Relaxed structures: Au2Sb

In Au2Sb, every Au atom was replaced by Cu, Zn or Rh. Each began in the structure of Au2Sb, and the atoms and the lattice relaxed within its symmetry.

Au2Sb (P63/mmc), relaxed in PBEsol (our DFT code):
{"group": "P6_3/mmc", "cell": {"a": 4.155, "c": 8.529}, "sites": [["Au", "4f", "1/3", "2/3", 0.0789], ["Sb", "2b", 0, 0, 0.25]]}

Au2Sb (P63/mmc), relaxed in LDA (VASP):
{"group": "P6_3/mmc", "cell": {"a": 4.116, "c": 8.513}, "sites": [["Au", "4f", "1/3", "2/3", 0.0791], ["Sb", "2b", 0, 0, 0.25]]}

Cu2Sb (P63/mmc), unstable to distortion according to a learned potential, relaxed in PBEsol (our DFT code):
{"group": "P6_3/mmc", "cell": {"a": 3.977, "c": 7.144}, "sites": [["Cu", "4f", "1/3", "2/3", 0.0662], ["Sb", "2b", 0, 0, 0.25]]}

Cu2Sb (P63/mmc), unstable to distortion according to a learned potential, relaxed in LDA (VASP):
{"group": "P6_3/mmc", "cell": {"a": 3.936, "c": 7.106}, "sites": [["Cu", "4f", "1/3", "2/3", 0.0661], ["Sb", "2b", 0, 0, 0.25]]}

Cu2Sb (P63/mmc), unstable to distortion according to a learned potential, relaxed in r2SCAN (our DFT code):
{"group": "P6_3/mmc", "cell": {"a": 4.001, "c": 7.229}, "sites": [["Cu", "4f", "1/3", "2/3", 0.0687], ["Sb", "2b", 0, 0, 0.25]]}

Zn2Sb (P63/mmc), unstable to distortion according to a learned potential, relaxed in LDA (VASP):
{"group": "P6_3/mmc", "cell": {"a": 4.089, "c": 7.886}, "sites": [["Sb", "2b", 0, 0, 0.25], ["Zn", "4f", "1/3", "2/3", 0.0628]]}

Zn2Sb (P63/mmc), unstable to distortion according to a learned potential, relaxed in r2SCAN (our DFT code):
{"group": "P6_3/mmc", "cell": {"a": 4.136, "c": 8.206}, "sites": [["Sb", "2b", 0, 0, 0.25], ["Zn", "4f", "1/3", "2/3", 0.0723]]}

Rh2Sb (P63/mmc), relaxed in PBEsol (our DFT code):
{"group": "P6_3/mmc", "cell": {"a": 4.018, "c": 7.498}, "sites": [["Rh", "4f", "1/3", "2/3", 0.0741], ["Sb", "2b", 0, 0, 0.25]]}

Rh2Sb (P63/mmc), relaxed in LDA (VASP):
{"group": "P6_3/mmc", "cell": {"a": 3.987, "c": 7.479}, "sites": [["Rh", "4f", "1/3", "2/3", 0.0743], ["Sb", "2b", 0, 0, 0.25]]}

Rh2Sb (P63/mmc), relaxed in r2SCAN (our DFT code):
{"group": "P6_3/mmc", "cell": {"a": 4.012, "c": 7.678}, "sites": [["Rh", "4f", "1/3", "2/3", 0.0767], ["Sb", "2b", 0, 0, 0.25]]}

Zn2Sb (P63/mmc), held on the lattice of Au2Sb, relaxed in PBEsol (our DFT code):
{"group": "P6_3/mmc", "cell": {"a": 4.156, "c": 8.528}, "sites": [["Sb", "2b", 0, 0, 0.25], ["Zn", "4f", "1/3", "2/3", 0.0726]]}

Zn2Sb (P63/mmc), held on the lattice of Au2Sb, relaxed in LDA (VASP):
{"group": "P6_3/mmc", "cell": {"a": 4.116, "c": 8.512}, "sites": [["Sb", "2b", 0, 0, 0.25], ["Zn", "4f", "1/3", "2/3", 0.0717]]}

Zn2Sb (P63/mmc), held on the lattice of Au2Sb, relaxed in r2SCAN (our DFT code):
{"group": "P6_3/mmc", "cell": {"a": 4.125, "c": 8.918}, "sites": [["Sb", "2b", 0, 0, 0.25], ["Zn", "4f", "1/3", "2/3", 0.0803]]}
